Relaxed structures: MgGeO3

In MgGeO3, every O atom was replaced by S or Se. Each began in the structure of MgGeO3, and the atoms and the lattice relaxed within its symmetry.

MgGeS3 (Pnma), unstable to distortion according to a learned potential, relaxed in PBEsol (VASP):
{"group": "Pnma", "cell": {"a": 6.417, "b": 9.143, "c": 6.147}, "sites": [["Ge", "4a", 0, 0, 0], ["Mg", "4c", 0.0874, 0.25, 0.4663], ["S", "4c", 0.0584, 0.75, 0.1415], ["S", "8d", 0.1926, 0.5729, 0.6857]]}

MgGeS3 (Pnma), unstable to distortion according to a learned potential, relaxed in SG4 (VASP):
{"group": "Pnma", "cell": {"a": 6.404, "b": 9.085, "c": 6.121}, "sites": [["Ge", "4a", 0, 0, 0], ["Mg", "4c", 0.0893, 0.25, 0.4655], ["S", "4c", 0.057, 0.75, 0.1412], ["S", "8d", 0.1914, 0.572, 0.6845]]}

MgGeSe3 (Pnma), unstable to distortion according to a learned potential, relaxed in PBEsol (VASP):
{"group": "Pnma", "cell": {"a": 6.821, "b": 9.657, "c": 6.511}, "sites": [["Ge", "4a", 0, 0, 0], ["Mg", "4c", 0.0929, 0.25, 0.4636], ["Se", "4c", 0.0624, 0.75, 0.1483], ["Se", "8d", 0.1921, 0.5764, 0.6851]]}

MgGeSe3 (Pnma), unstable to distortion according to a learned potential, relaxed in SG4 (VASP):
{"group": "Pnma", "cell": {"a": 6.808, "b": 9.58, "c": 6.482}, "sites": [["Ge", "4a", 0, 0, 0], ["Mg", "4c", 0.0958, 0.25, 0.4621], ["Se", "4c", 0.0607, 0.75, 0.1483], ["Se", "8d", 0.1902, 0.5749, 0.6831]]}
